Computed properties of MgRuO4 (I41/a)

MgRuO4 was modelled from CaRuO4 (I41/a) by replacing Ca by Mg.

Structure relaxed by r2SCAN in the program VASP. Relaxed separately: PBEsol (Quantum ESPRESSO) and the machine-learned potential SevenNet-0.

Computing times, on virtual CPUs of a shared Intel Xeon server
Method | k-points | One run
r2SCAN (VASP) | 7×7×7 | not given
PBEsol (Quantum ESPRESSO) | 7×7×7 | 2.9 min on 8 CPUs
MS1 (VASP) | 7×7×7 | not given
HSE06 (VASP) | 6×6×6 | not given
SevenNet-0 | n/a | under 1 s on 1 CPU
PBEsol+DMFT (w2dynamics) | 8×8×8 | not given
One run is the wall time to compute the 12-atom cell from scratch, at fixed geometry with those k-points, plus any analysis of its bands, orbitals and charges, which differs between methods. HSE06 (VASP) takes its exact exchange from every second k-point along each axis. DMFT's k-points and times are for primitive cells, which can have fewer atoms, and one run covers its bands and all the iterations of its loop.

A machine-learned potential finds that this structure, once disturbed, distorts and gains at least 74 meV per atom. r2SCAN tends to overstate a metal's moments. r2SCAN often misses the gap of magnetic compounds like this one. The density of states is a broadened average over interpolated bands, and can be 20% or more from the value at the Fermi level itself. Bulk MgRuO4 was computed with parallel spins. At its relaxed geometry under PBEsol, one antiparallel start ends within 15 meV per magnetic atom, so the true order is left open. That test may not hold for r2SCAN, which finds much larger moments.

Formation energy (eV/atom): r2SCAN gives −1.533, SevenNet-0 gives −1.366
Spin moment per atom (μB): r2SCAN gives 0.32, PBEsol gives 0.18
Volume per atom (Å³): r2SCAN gives 10.59, SevenNet-0 gives 11.69
Density of states within 0.4 eV of E_F (states/eV per atom): r2SCAN gives 0.25, PBEsol gives 0.53

It has no band gap in r2SCAN, and the states at the Fermi level are mainly Ru d and O p. Dynamical mean-field theory (PBEsol+DMFT in w2dynamics; U = 4.8 eV and J = 0.62 eV on Ru d; a static U of 8 eV on O p) describes the paramagnet at 600 K. Such results depend on U and J, and some true Mott insulators stay metals. The paramagnet is a bad metal, in which d electrons of Ru scatter too strongly to form quasiparticles, so it has no mass enhancement. It has unscreened d moments of up to 1.2 μB.

At 0 K, SevenNet-0 finds it unstable, with imaginary vibration at the zone centre (down to 93i cm⁻¹).

The crystal is tetragonal (I41/a). Its primitive cell in extended XYZ format, in Å:
12
Lattice="0 -4.881 0 -4.881 0 0 2.4405 -2.4405 -5.332" pbc="T T T"
O -3.984 -3.687 -1.733
O -3.337 -1.194 -0.933
O 1.246 -3.984 -4.399
O -1.246 -3.337 -3.599
O -0.897 -1.194 -1.733
O -1.544 -3.687 -0.933
O -1.246 -5.778 -4.399
O 1.246 -6.425 -3.599
Mg -2.44 -4.881 -2.666
Mg 0 0 0
Ru 0 -2.44 -2.666
Ru -2.44 -2.44 0